Relaxed structures: BaSrNb2O6

In BaSrNb2O6, every Sr atom was replaced by Ca or Pb. Each began in the structure of BaSrNb2O6, and the atoms and the lattice relaxed within its symmetry.

BaCaNb2O6 (P4/mmm), held on the lattice of BaSrNb2O6, relaxed in PBE:
{"group": "P4/mmm", "cell": {"a": 5.79, "c": 4.084}, "sites": [["Ba", "1a", 0, 0, 0], ["Ca", "1c", 0.5, 0.5, 0], ["Nb", "2e", 0, 0.5, 0.5], ["O", "2f", 0, 0.5, 0], ["O", "4k", 0.2553, 0.2553, 0.5]]}
